Relaxed structures: NiSnSb2

Films of NiSnSb2 with (11-20) faces were cut to different thicknesses. Each has the bulk's composition, and bare surfaces. Indices refer to the conventional cell of the ordered crystal (R3m). The in-plane lattice was held at the bulk's, and all atoms relaxed.

The (11-20) surface of NiSnSb2 (R3m), 4.2 Å film, relaxed in PBEsol (VASP):
8
Lattice="7.5737 -0.0112 0 -2.336 6.9176 0 0 0 15.1044" pbc="T T F"
Sb 6.361 1.124 6.326
Sb 0.803 4.434 6.611
Ni 6.142 3.474 6.851
Sn 3.434 3.043 7.007
Sn 2.266 6.501 8.097
Ni 7.31 0.015 8.253
Sb 1.971 0.976 8.494
Sb 5.193 4.583 8.778

The (11-20) surface of NiSnSb2 (R3m), 6.3 Å film, relaxed in PBEsol (VASP):
12
Lattice="7.5737 -0.0112 0 -2.336 6.9176 0 0 0 17.2088" pbc="T T F"
Sb 1.43 3.294 6.196
Sb 6.415 2.219 7.079
Sn 1.79 6.121 7.05
Ni -0.402 4.647 7.385
Ni 6.249 0.065 8.604
Sn 2.797 2.563 8.604
Sb 4.907 4.586 8.604
Sb -0.85 6.848 8.604
Ni -0.402 4.647 9.824
Sb 6.415 2.219 10.13
Sn 1.79 6.121 10.158
Sb 1.43 3.294 11.013

The (11-20) surface of NiSnSb2 (R3m), 8.4 Å film, relaxed in PBEsol (VASP):
16
Lattice="7.5737 -0.0112 0 -2.336 6.9176 0 0 0 19.3132" pbc="T T F"
Sb 1.277 3.545 6.569
Sb 6.321 2.464 7.271
Sn 2.134 6.262 7.33
Sb -0.676 6.909 8.045
Ni 6.72 0.142 8.192
Ni 0.183 4.396 8.774
Sb 5.072 4.622 8.931
Sn 2.539 2.738 8.998
Sn 1.371 6.197 10.315
Sb 6.24 1.164 10.382
Ni 1.351 0.937 10.54
Ni 5.552 3.6 11.121
Sb 0.492 3.451 11.268
Sn 3.302 2.803 11.984
Sb 5.153 5.923 12.042
Sb 2.445 0.086 12.744
